Relaxed structures: Na2CuF4

One point defect at a time was put into Na2CuF4: F vacancy (3-fold site); O interstitial. The perfect cell has 28 atoms. Its lattice was held, and the atoms relaxed.

Na2CuF4 (P21/c), spin-polarized, relaxed in PBEsol (VASP):
{"group": "P2_1/c", "cell": {"a": 3.302, "b": 9.216, "c": 5.63, "beta": 92.81}, "sites": [["Cu", "2a", 0, 0, 0], ["F", "4e", 0.0122, 0.692, 0.624], ["F", "4e", 0.4202, 0.0503, 0.2351], ["Na", "4e", 0.4819, 0.1824, 0.5847]]}

A neutral F vacancy (3-fold site) in Na2CuF4 (P21/c), 28-atom cell, spin-polarized, relaxed in PBEsol (VASP):
27
Lattice="-3.063 0 -5.6037 6.6035 0 -0.0434 0 -9.2163 0" pbc="T T T"
Na -1.465 -6.167 -5.168
Na 1.834 -6.313 -5.108
F 0.259 -1.747 -4.902
F 3.559 -1.748 -4.937
F 1.875 -8.781 -4.438
F 2.085 -4.186 -4.145
F -1.213 -4.129 -4.125
F 0.096 -6.444 -3.508
F 3.48 -6.432 -3.538
Na -1.477 -1.885 -3.28
Na 1.848 -1.669 -3.264
Cu 0.138 -4.626 -2.812
Cu 3.418 -4.641 -2.804
Na 1.72 -7.529 -2.33
Na 5.018 -7.352 -2.222
F 3.395 -2.851 -2.09
F 0.135 -2.843 -2.073
F 4.977 -0.336 -1.726
F 1.503 -5.087 -1.518
F 4.784 -5.09 -1.488
F 1.69 -0.415 -1.152
F 3.261 -7.415 -0.674
F 0.049 -7.421 -0.645
Na 5.027 -2.976 -0.471
Na 1.73 -2.916 -0.477
Cu 6.527 -0.034 -0.16
Cu 3.409 -0.029 -0.131

A neutral O interstitial in Na2CuF4 (P21/c), 28-atom cell, spin-polarized, relaxed in PBEsol (VASP):
29
Lattice="-3.063 0 -5.6037 6.6035 0 -0.0434 0 -9.2163 0" pbc="T T T"
Cu -2.873 -0.014 -5.581
Na -1.358 -6.276 -5.254
Na 1.888 -6.295 -5.24
F 3.753 -1.794 -5.074
F 0.38 -1.787 -5.038
O -1.346 -8.827 -4.728
F 1.425 -8.69 -4.409
F -1.104 -4.154 -4.212
F 2.19 -4.114 -4.219
F 3.553 -6.321 -3.696
F 0.234 -6.361 -3.565
Na 2.057 -1.583 -3.411
Na -1.39 -1.573 -3.273
F 3.656 -9.106 -3.18
Cu 0.232 -4.585 -2.899
Cu 3.552 -4.595 -2.939
Na 1.929 -7.637 -2.527
Na 5.082 -7.549 -2.489
F 3.561 -2.859 -2.201
F 0.205 -2.818 -2.203
F 4.875 -5.106 -1.616
F 1.564 -5.048 -1.589
F 1.958 -0.589 -1.403
F 5.3 -0.458 -1.082
F 3.37 -7.446 -0.832
F 0.1 -7.536 -0.73
Na 5.154 -2.957 -0.578
Na 1.859 -2.938 -0.591
Cu 3.299 -0.013 -0.146
